Relaxed structures: HfS2

In a sheet of HfS2, every S atom was replaced by O, Se or Te. Each began in the structure of HfS2, and the atoms and the in-plane lattice relaxed within its symmetry.

A sheet of HfO2, relaxed in PBE (VASP):
3
Lattice="3.2391 0 0 -1.6195 2.8051 0 0 0 15.3926" pbc="T T F"
O 1.62 0.935 6.732
Hf 0 0 7.696
O 0 1.87 8.66

A sheet of HfSe2, held on the lattice of HfS2, relaxed in PBE (VASP):
3
Lattice="3.6436 0 0 -1.8218 3.1554 0 0 0 15.9081" pbc="T T F"
Se 1.822 1.052 6.327
Hf 0 0 7.954
Se 0 2.104 9.581
